Relaxed structures: NiO

One point defect at a time was put into NiO: O vacancy; O interstitial; Li interstitial. The perfect cell has 28 atoms. Its lattice was held, and the atoms relaxed.

A neutral Li interstitial in NiO (R-3m), 28-atom cell, spin-polarized, relaxed in PBE (VASP):
{"group": "R3", "cell": {"a": 7.857, "c": 14.459}, "sites": [["Li", "3a", 0, 0, 0.1296], ["Ni", "3a", 0, 0, 0.4997], ["Ni", "3a", 0, 0, 0.9856], ["Ni", "9b", 0.0459, 0.8091, 0.6695], ["Ni", "9b", 0.0558, 0.6052, 0.8382], ["Ni", "9b", 0.1369, 0.4286, 0.4993], ["Ni", "9b", 0.1459, 0.4267, 0.9979], ["O", "3a", 0, 0, 0.2532], ["O", "3a", 0, 0, 0.7521], ["O", "9b", 0.0426, 0.8058, 0.9155], ["O", "9b", 0.0581, 0.8199, 0.4131], ["O", "9b", 0.1405, 0.4355, 0.253], ["O", "9b", 0.1428, 0.4328, 0.7485]]}
